Relaxed structures: MnFe2Ni3

A uniaxial stress strained MnFe2Ni3 along [001]. Positive strain is tensile. Indices refer to the conventional cell of the ordered crystal (Pmma). On the tetragonal axes of the simpler crystal in which Mn and Fe aren't told apart, [001] is of the type <001>. The atoms and the rest of the lattice relaxed, so that the only stress is the imposed one.

MnFe2Ni3 (Pmma), -1.5% uniaxial strain along [001], spin-polarized, relaxed in PBE (VASP):
{"group": "Pmma", "cell": {"a": 5.115, "b": 2.571, "c": 10.56}, "sites": [["Fe", "2e", 0.25, 0, 0.0015], ["Fe", "2e", 0.25, 0, 0.6662], ["Mn", "2e", 0.25, 0, 0.3321], ["Ni", "2d", 0, 0.5, 0.5], ["Ni", "4j", 0.0028, 0.5, 0.8346]]}

MnFe2Ni3 (Pmma), -0.75% uniaxial strain along [001], spin-polarized, relaxed in PBE (VASP):
{"group": "Pmma", "cell": {"a": 5.096, "b": 2.561, "c": 10.641}, "sites": [["Fe", "2e", 0.25, 0, 0.0013], ["Fe", "2e", 0.25, 0, 0.6664], ["Mn", "2e", 0.25, 0, 0.3322], ["Ni", "2d", 0, 0.5, 0.5], ["Ni", "4j", 0.0025, 0.5, 0.8347]]}

MnFe2Ni3 (Pmma), +0.75% uniaxial strain along [001], spin-polarized, relaxed in PBE (VASP):
{"group": "Pmma", "cell": {"a": 5.041, "b": 2.516, "c": 10.801}, "sites": [["Fe", "2e", 0.25, 0, 0.0009], ["Fe", "2e", 0.25, 0, 0.6666], ["Mn", "2e", 0.25, 0, 0.3329], ["Ni", "2d", 0, 0.5, 0.5], ["Ni", "4j", 0.0016, 0.5, 0.8341]]}

MnFe2Ni3 (Pmma), +1.5% uniaxial strain along [001], spin-polarized, relaxed in PBE (VASP):
{"group": "Pmma", "cell": {"a": 5.026, "b": 2.509, "c": 10.882}, "sites": [["Fe", "2e", 0.25, 0, 0.0008], ["Fe", "2e", 0.25, 0, 0.6666], ["Mn", "2e", 0.25, 0, 0.333], ["Ni", "2d", 0, 0.5, 0.5], ["Ni", "4j", 0.0015, 0.5, 0.8341]]}

MnFe2Ni3 (Pmma), +1.5% uniaxial strain along [001], other dimensions held, spin-polarized, relaxed in PBE (VASP):
{"group": "Pmma", "cell": {"a": 5.057, "b": 2.523, "c": 10.882}, "sites": [["Fe", "2e", 0.25, 0, 0.001], ["Fe", "2e", 0.25, 0, 0.6666], ["Mn", "2e", 0.25, 0, 0.3328], ["Ni", "2d", 0, 0.5, 0.5], ["Ni", "4j", 0.0018, 0.5, 0.8343]]}
